Relaxed structures: BiVO4

In BiVO4, a fraction x of the Bi atoms was replaced by Y. Every composition used one cell of 12 atoms with 2 of these sites, and the atoms and the lattice relaxed.

BiVO4 (I41/amd), relaxed in AM05 (Quantum ESPRESSO):
{"group": "I4_1/amd", "origin": 2, "cell": {"a": 7.337, "c": 6.409}, "sites": [["Bi", "4a", 0, 0.25, 0.875], ["O", "16h", 0, 0.0693, 0.205], ["V", "4b", 0, 0.25, 0.375]]}

YBiV2O8 (I-4m2), relaxed in PBEsol (VASP):
{"group": "I-4m2", "cell": {"a": 7.209, "c": 6.328}, "sites": [["Bi", "2d", 0, 0.5, 0.75], ["O", "8i", 0, 0.1796, 0.8232], ["O", "8i", 0, 0.3139, 0.4193], ["V", "2a", 0, 0, 0], ["V", "2c", 0, 0.5, 0.25], ["Y", "2b", 0, 0, 0.5]]}

YBiV2O8 (I-4m2), relaxed in AM05 (Quantum ESPRESSO):
{"group": "I-4m2", "cell": {"a": 7.241, "c": 6.327}, "sites": [["Bi", "2d", 0, 0.5, 0.75], ["O", "8i", 0, 0.179, 0.8235], ["O", "8i", 0, 0.3146, 0.4191], ["V", "2a", 0, 0, 0], ["V", "2c", 0, 0.5, 0.25], ["Y", "2b", 0, 0, 0.5]]}
